HfNbSnS6 (P-31c)

This crystal was built from HfNbSnS6 (P312; itself made from SnS2 by substitution) by rearranging the Nb and Sn atoms into a pattern of space group P-31c.

How was it computed?
r2SCAN+D3(BJ): meta-GGA DFT (VASP), gave the structure
HSE06+D3(BJ): hybrid DFT (VASP), at the r2SCAN+D3(BJ) geometry

Computing times, on virtual CPUs of a shared Intel Xeon server
Method | k-points | One run
r2SCAN+D3(BJ) (VASP) | 6×6×3 | not given
r2SCAN+D3(BJ) (GPAW) | 6×6×3 | 34 min on 8 CPUs
SCAN+rVV10 (VASP) | 6×6×3 | not given
HSE06+D3(BJ) (VASP) | 6×6×4 | not given
PBEsol+DMFT (w2dynamics) | 6×6×4 | not given
One run is the wall time to compute the 18-atom cell from scratch, at fixed geometry with those k-points, plus any analysis of its bands, orbitals and charges, which differs between methods. HSE06+D3(BJ) (VASP) takes its exact exchange from every second k-point along each axis. DMFT's k-points and times are for primitive cells, which can have fewer atoms, and one run covers its bands and all the iterations of its loop.

The formation energy's elemental references include the S8 molecule. HSE06+D3(BJ) tends to make a metal's bands too wide and its moments too large, so a GGA is often nearer to measurement. The density of states is a broadened average over interpolated bands, and can be 20% or more from the value at the Fermi level itself.

Where are the atoms?
The crystal is trigonal (P-31c). Its primitive cell in extended XYZ format, in Å:
18
Lattice="6.293 0 0 -3.1465 5.4499 0 0 0 11.5589" pbc="T T T"
S -0.886 1.909 1.426
S -1.028 1.827 7.206
S 1.21 1.827 4.353
S 1.069 1.909 10.133
S 2.118 3.728 1.426
S 2.26 3.646 7.206
S -2.078 3.646 4.353
S -1.936 3.728 10.133
S -0.959 5.421 1.426
S 2.188 0.135 7.206
S 4.287 0.135 4.353
S 1.141 5.421 10.133
Nb 0.091 3.686 0
Nb 3.238 1.869 5.779
Sn 0.091 3.686 5.779
Sn 3.238 1.869 0
Hf 0.091 0.053 0
Hf 0.091 0.053 5.779

What does the calculation predict?
Formation energy (eV/atom): r2SCAN+D3(BJ) gives −1.169
Volume per atom (Å³): r2SCAN+D3(BJ) gives 22.02
Density of states within 0.4 eV of E_F (states/eV per atom): r2SCAN+D3(BJ) gives 0.24, HSE06+D3(BJ) gives 0.18

It has no band gap in r2SCAN+D3(BJ), and the states at the Fermi level are mainly Nb d and S p. It has none in HSE06+D3(BJ) either. Dynamical mean-field theory (PBEsol+DMFT in w2dynamics; U = 3 eV and J = 0.48 eV on Nb d; a static U of 3 eV on S p) describes the paramagnet at 600 K. Such results depend on U and J, and some true Mott insulators stay metals. The paramagnet is a Fermi liquid. It has a mass enhancement of 1.1 and no large unscreened d moment.